Relaxed structures: Ni3Ge

In Ni3Ge, one Ge atom in 8 was replaced by Cu or Pb. All runs used one cell of 32 atoms, in which the atoms and the lattice relaxed.

Ni3Ge (Pm-3m), relaxed in SG4 (VASP):
{"group": "Pm-3m", "cell": {"a": 3.528}, "sites": [["Ge", "1a", 0, 0, 0], ["Ni", "3c", 0, 0.5, 0.5]]}

Cu substituting for Ge in Ni3Ge (Pm-3m), 1 in 8, spin-polarized, relaxed in r2SCAN (our DFT code):
{"group": "Pm-3m", "cell": {"a": 7.06}, "sites": [["Cu", "1a", 0, 0, 0], ["Ge", "1b", 0.5, 0.5, 0.5], ["Ge", "3c", 0, 0.5, 0.5], ["Ge", "3d", 0, 0, 0.5], ["Ni", "12i", 0, 0.2501, 0.2501], ["Ni", "12j", 0.2501, 0.2501, 0.5]]}

Cu substituting for Ge in Ni3Ge (Pm-3m), 1 in 8, spin-polarized, relaxed in PBEsol (our DFT code):
{"group": "Pm-3m", "cell": {"a": 7.042}, "sites": [["Cu", "1a", 0, 0, 0], ["Ge", "1b", 0.5, 0.5, 0.5], ["Ge", "3c", 0, 0.5, 0.5], ["Ge", "3d", 0, 0, 0.5], ["Ni", "12i", 0, 0.2502, 0.2502], ["Ni", "12j", 0.2502, 0.2502, 0.5]]}

Cu substituting for Ge in Ni3Ge (Pm-3m), 1 in 8, spin-polarized, relaxed in HSE06 (our DFT code) (doubtful):
{"group": "Pm-3m", "cell": {"a": 7.108}, "sites": [["Cu", "1a", 0, 0, 0], ["Ge", "1b", 0.5, 0.5, 0.5], ["Ge", "3c", 0, 0.5, 0.5], ["Ge", "3d", 0, 0, 0.5], ["Ni", "12i", 0, 0.2497, 0.2497], ["Ni", "12j", 0.2497, 0.2497, 0.5]]}

Pb substituting for Ge in Ni3Ge (Pm-3m), 1 in 8, relaxed in r2SCAN (our DFT code):
{"group": "Pm-3m", "cell": {"a": 7.128}, "sites": [["Ge", "1b", 0.5, 0.5, 0.5], ["Ge", "3c", 0, 0.5, 0.5], ["Ge", "3d", 0, 0, 0.5], ["Ni", "12i", 0, 0.2587, 0.2587], ["Ni", "12j", 0.2521, 0.2521, 0.5], ["Pb", "1a", 0, 0, 0]]}

Pb substituting for Ge in Ni3Ge (Pm-3m), 1 in 8, relaxed in PBEsol (our DFT code):
{"group": "Pm-3m", "cell": {"a": 7.111}, "sites": [["Ge", "1b", 0.5, 0.5, 0.5], ["Ge", "3c", 0, 0.5, 0.5], ["Ge", "3d", 0, 0, 0.5], ["Ni", "12i", 0, 0.2584, 0.2584], ["Ni", "12j", 0.252, 0.252, 0.5], ["Pb", "1a", 0, 0, 0]]}

Pb substituting for Ge in Ni3Ge (Pm-3m), 1 in 8, relaxed in SG4 (VASP):
{"group": "Pm-3m", "cell": {"a": 7.116}, "sites": [["Ge", "1b", 0.5, 0.5, 0.5], ["Ge", "3c", 0, 0.5, 0.5], ["Ge", "3d", 0, 0, 0.5], ["Ni", "12i", 0, 0.2583, 0.2583], ["Ni", "12j", 0.252, 0.252, 0.5], ["Pb", "1a", 0, 0, 0]]}

Pb substituting for Ge in Ni3Ge (Pm-3m), 1 in 8, relaxed in HSE06 (our DFT code):
{"group": "Pm-3m", "cell": {"a": 7.12}, "sites": [["Ge", "1b", 0.5, 0.5, 0.5], ["Ge", "3c", 0, 0.5, 0.5], ["Ge", "3d", 0, 0, 0.5], ["Ni", "12i", 0, 0.2585, 0.2585], ["Ni", "12j", 0.2521, 0.2521, 0.5], ["Pb", "1a", 0, 0, 0]]}
